Relaxed structures: Be2Hf

One point defect at a time was put into Be2Hf: Be vacancy; Hf vacancy; N interstitial. The perfect cell has 36 atoms. Its lattice was held, and the atoms relaxed.

A neutral Be vacancy in Be2Hf (P6/mmm), 36-atom cell, relaxed in r2SCAN (VASP):
{"group": "P-6m2", "cell": {"a": 7.55, "c": 9.506}, "sites": [["Be", "1e", "2/3", "1/3", 0], ["Be", "2g", 0, 0, 0.3533], ["Be", "2i", "2/3", "1/3", 0.3242], ["Be", "3j", 0.1742, 0.3483, 0], ["Be", "3j", 0.5021, 0.0041, 0], ["Be", "6n", 0.1661, 0.3322, 0.3332], ["Be", "6n", 0.5008, 0.0016, 0.3323], ["Hf", "1d", "1/3", "2/3", 0.5], ["Hf", "2h", "1/3", "2/3", 0.17], ["Hf", "3k", 0.3422, 0.1711, 0.5], ["Hf", "6n", 0.3272, 0.1636, 0.1669]]}

A neutral Be vacancy in Be2Hf (P6/mmm), 36-atom cell, relaxed in PBEsol (VASP):
{"group": "P-6m2", "cell": {"a": 7.519, "c": 9.442}, "sites": [["Be", "1c", "1/3", "2/3", 0], ["Be", "2h", "1/3", "2/3", 0.3214], ["Be", "2i", "2/3", "1/3", 0.3552], ["Be", "3j", 0.1689, 0.3378, 0], ["Be", "3j", 0.3174, 0.1587, 0], ["Be", "6n", 0.1677, 0.3354, 0.3312], ["Be", "6n", 0.3343, 0.1672, 0.3336], ["Hf", "1b", 0, 0, 0.5], ["Hf", "2g", 0, 0, 0.17], ["Hf", "3k", 0.0099, 0.5049, 0.5], ["Hf", "6n", 0.5045, 0.009, 0.1662]]}

A neutral Hf vacancy in Be2Hf (P6/mmm), 36-atom cell, relaxed in r2SCAN (VASP):
{"group": "P6/mmm", "cell": {"a": 7.55, "c": 9.506}, "sites": [["Be", "2d", "1/3", "2/3", 0.5], ["Be", "4h", "1/3", "2/3", 0.1546], ["Be", "6m", 0.1674, 0.3348, 0.5], ["Be", "12o", 0.1664, 0.3328, 0.1715], ["Hf", "2e", 0, 0, 0.3378], ["Hf", "3f", 0, 0.5, 0], ["Hf", "6i", 0, 0.5, 0.3298]]}

A neutral Hf vacancy in Be2Hf (P6/mmm), 36-atom cell, relaxed in PBEsol (VASP):
{"group": "P6/mmm", "cell": {"a": 7.519, "c": 9.442}, "sites": [["Be", "2d", "1/3", "2/3", 0.5], ["Be", "4h", "1/3", "2/3", 0.1545], ["Be", "6m", 0.1674, 0.3347, 0.5], ["Be", "12o", 0.1663, 0.3325, 0.1702], ["Hf", "2e", 0, 0, 0.3381], ["Hf", "3f", 0, 0.5, 0], ["Hf", "6i", 0, 0.5, 0.3297]]}

A neutral N interstitial in Be2Hf (P6/mmm), 36-atom cell, relaxed in r2SCAN (VASP):
{"group": "Cmmm", "cell": {"a": 7.55, "b": 13.078, "c": 9.506}, "sites": [["Be", "4j", 0, 0.0839, 0.5], ["Be", "4j", 0, 0.4162, 0.5], ["Be", "8n", 0, 0.0801, 0.1537], ["Be", "8n", 0, 0.4153, 0.1819], ["Be", "8q", 0.2497, 0.3334, 0.5], ["Be", "16r", 0.2492, 0.333, 0.1685], ["Hf", "4g", 0.2265, 0.5, 0], ["Hf", "4i", 0, 0.2565, 0], ["Hf", "8n", 0, 0.2475, 0.3324], ["Hf", "8o", 0.2498, 0, 0.3362], ["N", "2a", 0, 0, 0]]}

A neutral N interstitial in Be2Hf (P6/mmm), 36-atom cell, relaxed in PBEsol (VASP):
{"group": "Cmmm", "cell": {"a": 7.519, "b": 13.024, "c": 9.442}, "sites": [["Be", "4j", 0, 0.0839, 0.5], ["Be", "4j", 0, 0.4163, 0.5], ["Be", "8n", 0, 0.0802, 0.1529], ["Be", "8n", 0, 0.4152, 0.1826], ["Be", "8q", 0.2494, 0.3334, 0.5], ["Be", "16r", 0.2493, 0.333, 0.1685], ["Hf", "4g", 0.2254, 0.5, 0], ["Hf", "4i", 0, 0.2565, 0], ["Hf", "8n", 0, 0.2474, 0.3325], ["Hf", "8o", 0.2495, 0, 0.3361], ["N", "2a", 0, 0, 0]]}
